Crystal record: PtCo2Ni (P3m1)

This crystal was built from IrCo2Ni (P3m1; itself made from Co by substitution) by replacing Ir by Pt.

How was it computed?
We optimised the atoms and lattice with plane-wave PBEsol in Quantum ESPRESSO, keeping the symmetry. We then ran r2SCAN (VASP) on the result. For comparison we relaxed it with the machine-learned potential PET-OMat-S.

Computing times, on virtual CPUs of a shared server
Method | k-points | One run
PBEsol (Quantum ESPRESSO) | 16×16×5 | 2.6 min on 8 CPUs
r2SCAN (VASP) | 16×16×5 | not given
PET-OMat-S | n/a | under 1 s on 1 CPU
One run is the wall time to compute the 4-atom cell from scratch, at fixed geometry with those k-points, plus any analysis of its bands, orbitals and charges, which differs between methods.

The density of states is a broadened average over interpolated bands, and can be 20% or more from the value at the Fermi level itself. The Fermi velocity is from interpolated bands, which at times puts it 10 to 20% too low. The spins were started parallel, and another order may lie lower.

Where are the atoms?
The crystal is trigonal (P3m1). Its primitive cell in POSCAR format:
PtCo2Ni
1.0
2.5955 0 0
-1.2977 2.2478 0
0 0 8.1412
Co Ni Pt
2 1 1
Direct
0.6667 0.3333 0.3773
0.3333 0.6667 0.6076
0.3333 0.6667 0.1422
0.6667 0.3333 0.8729

What does the calculation predict?
Property | PBEsol | PET-OMat-S | r2SCAN
Formation energy (eV/atom) | 0.023 | 0.007 | n/a
Spin moment per atom (μB) | 1.13 | n/a | 1.20
Volume per atom (Å³) | 11.87 | 12.35 | n/a
Bulk modulus (GPa) | n/a | 208 | n/a
Density of states at E_F (states/eV per atom) | 0.86 | n/a | 0.73
Mean Fermi velocity (10⁵ m/s) | 3.6 | n/a | 4.2

It has no band gap in PBEsol, and the states at the Fermi level are mainly Co d and Ni d.

What is known of its stability?
At 0 K, PET-OMat-S finds no imaginary vibration in a supercell of 64 atoms. In PBEsol it is unstable against its elements.